Relaxed structures: In2ScAlO6

A uniaxial stress strained In2ScAlO6 along [100]. Positive strain is tensile. Indices refer to the conventional cell of the ordered crystal (Cm). The atoms and the rest of the lattice relaxed, so that the only stress is the imposed one.

In2ScAlO6 (Cm), -1% uniaxial strain along [100], relaxed in PBE (VASP):
{"group": "Cm", "cell": {"a": 11.605, "b": 3.184, "c": 6.819, "beta": 104.72}, "sites": [["Al", "2a", 0.1541, 0.5, 0.3484], ["In", "2a", 0.1344, 0, 0.8351], ["In", "2a", 0.3746, 0.5, 0.1763], ["O", "2a", 0.0168, 0.5, 0.7817], ["O", "2a", 0.1529, 0, 0.5127], ["O", "2a", 0.2057, 0, 0.1576], ["O", "2a", 0.2929, 0.5, 0.851], ["O", "2a", 0.3274, 0.5, 0.4608], ["O", "2a", 0.496, 0, 0.2169], ["Sc", "2a", 0.3452, 0, 0.6595]]}

In2ScAlO6 (Cm), -2% uniaxial strain along [100], relaxed in PBE (VASP):
{"group": "Cm", "cell": {"a": 11.488, "b": 3.187, "c": 6.859, "beta": 104.28}, "sites": [["Al", "2a", 0.1534, 0.5, 0.3528], ["In", "2a", 0.1351, 0, 0.8379], ["In", "2a", 0.3731, 0.5, 0.1737], ["O", "2a", 0.017, 0.5, 0.784], ["O", "2a", 0.1514, 0, 0.5125], ["O", "2a", 0.2087, 0, 0.157], ["O", "2a", 0.2926, 0.5, 0.8486], ["O", "2a", 0.3274, 0.5, 0.4605], ["O", "2a", 0.4961, 0, 0.2162], ["Sc", "2a", 0.3453, 0, 0.6568]]}

In2ScAlO6 (Cm), -3% uniaxial strain along [100], relaxed in PBE (VASP):
{"group": "Cm", "cell": {"a": 11.371, "b": 3.192, "c": 6.898, "beta": 103.82}, "sites": [["Al", "2a", 0.1526, 0.5, 0.3573], ["In", "2a", 0.1357, 0, 0.8409], ["In", "2a", 0.372, 0.5, 0.1711], ["O", "2a", 0.0172, 0.5, 0.7859], ["O", "2a", 0.1498, 0, 0.5126], ["O", "2a", 0.2114, 0, 0.1562], ["O", "2a", 0.2924, 0.5, 0.8463], ["O", "2a", 0.3272, 0.5, 0.4599], ["O", "2a", 0.4964, 0, 0.2157], ["Sc", "2a", 0.3454, 0, 0.6542]]}

In2ScAlO6 (Cm), -3% uniaxial strain along [100], other dimensions held, relaxed in PBE (VASP):
{"group": "Cm", "cell": {"a": 11.371, "b": 3.182, "c": 6.765, "beta": 104.68}, "sites": [["Al", "2a", 0.1544, 0.5, 0.349], ["In", "2a", 0.1345, 0, 0.837], ["In", "2a", 0.3748, 0.5, 0.1747], ["O", "2a", 0.0169, 0.5, 0.7867], ["O", "2a", 0.15, 0, 0.5118], ["O", "2a", 0.2076, 0, 0.1597], ["O", "2a", 0.292, 0.5, 0.8493], ["O", "2a", 0.329, 0.5, 0.4617], ["O", "2a", 0.4963, 0, 0.2115], ["Sc", "2a", 0.3446, 0, 0.6585]]}
